Relaxed structures: La2Ni2GeSi

One point defect at a time was put into La2Ni2GeSi: Si vacancy; Ni vacancy (next to 3 Ge); Ge vacancy. The perfect cell has 24 atoms. Its lattice was held, and the atoms relaxed.

A neutral Si vacancy in La2Ni2GeSi (P-6m2), 24-atom cell, relaxed in r2SCAN:
{"group": "P-6m2", "cell": {"a": 8.166, "c": 8.698}, "sites": [["Ge", "1d", "1/3", "2/3", 0.5], ["Ge", "3k", 0.3316, 0.1658, 0.5], ["La", "2i", "2/3", "1/3", 0.252], ["La", "6n", 0.1669, 0.3338, 0.2481], ["Ni", "1b", 0, 0, 0.5], ["Ni", "1c", "1/3", "2/3", 0], ["Ni", "3j", 0.3644, 0.1822, 0], ["Ni", "3k", 0.0006, 0.5003, 0.5], ["Si", "3j", 0.0093, 0.5047, 0]]}

A neutral Si vacancy in La2Ni2GeSi (P-6m2), 24-atom cell, relaxed in PBEsol:
{"group": "P-6m2", "cell": {"a": 8.101, "c": 8.535}, "sites": [["Ge", "1d", "1/3", "2/3", 0.5], ["Ge", "3k", 0.3327, 0.1664, 0.5], ["La", "2i", "2/3", "1/3", 0.2489], ["La", "6n", 0.1664, 0.3329, 0.2476], ["Ni", "1b", 0, 0, 0.5], ["Ni", "1c", "1/3", "2/3", 0], ["Ni", "3j", 0.3552, 0.1776, 0], ["Ni", "3k", 0.0008, 0.5004, 0.5], ["Si", "3j", 0.0079, 0.5039, 0]]}

A neutral Ni vacancy (next to 3 Ge) in La2Ni2GeSi (P-6m2), 24-atom cell, relaxed in r2SCAN:
{"group": "P-6m2", "cell": {"a": 8.166, "c": 8.698}, "sites": [["Ge", "1d", "1/3", "2/3", 0.5], ["Ge", "3k", 0.3493, 0.1746, 0.5], ["La", "2i", "2/3", "1/3", 0.2412], ["La", "6n", 0.1665, 0.333, 0.2495], ["Ni", "1c", "1/3", "2/3", 0], ["Ni", "3j", 0.3335, 0.1668, 0], ["Ni", "3k", 0.0034, 0.5017, 0.5], ["Si", "1a", 0, 0, 0], ["Si", "3j", 0.0034, 0.5017, 0]]}

A neutral Ni vacancy (next to 3 Ge) in La2Ni2GeSi (P-6m2), 24-atom cell, relaxed in PBEsol:
{"group": "P-6m2", "cell": {"a": 8.101, "c": 8.535}, "sites": [["Ge", "1d", "1/3", "2/3", 0.5], ["Ge", "3k", 0.3419, 0.1709, 0.5], ["La", "2i", "2/3", "1/3", 0.2438], ["La", "6n", 0.1666, 0.3332, 0.2486], ["Ni", "1c", "1/3", "2/3", 0], ["Ni", "3j", 0.3336, 0.1668, 0], ["Ni", "3k", 0.0021, 0.5011, 0.5], ["Si", "1a", 0, 0, 0], ["Si", "3j", 0.002, 0.501, 0]]}

A neutral Ge vacancy in La2Ni2GeSi (P-6m2), 24-atom cell, relaxed in r2SCAN:
{"group": "P-6m2", "cell": {"a": 8.166, "c": 8.698}, "sites": [["Ge", "3k", 0.5012, 0.0024, 0.5], ["La", "2h", "1/3", "2/3", 0.2448], ["La", "6n", 0.3324, 0.1662, 0.2482], ["Ni", "1a", 0, 0, 0], ["Ni", "1f", "2/3", "1/3", 0.5], ["Ni", "3j", 0.5005, 0.0011, 0], ["Ni", "3k", 0.1687, 0.3374, 0.5], ["Si", "1e", "2/3", "1/3", 0], ["Si", "3j", 0.166, 0.3321, 0]]}

A neutral Ge vacancy in La2Ni2GeSi (P-6m2), 24-atom cell, relaxed in PBEsol:
{"group": "P-6m2", "cell": {"a": 8.101, "c": 8.535}, "sites": [["Ge", "3k", 0.5006, 0.0012, 0.5], ["La", "2h", "1/3", "2/3", 0.2466], ["La", "6n", 0.3317, 0.1659, 0.2491], ["Ni", "1a", 0, 0, 0], ["Ni", "1f", "2/3", "1/3", 0.5], ["Ni", "3j", 0.5005, 0.001, 0], ["Ni", "3k", 0.1646, 0.3292, 0.5], ["Si", "1e", "2/3", "1/3", 0], ["Si", "3j", 0.1665, 0.333, 0]]}
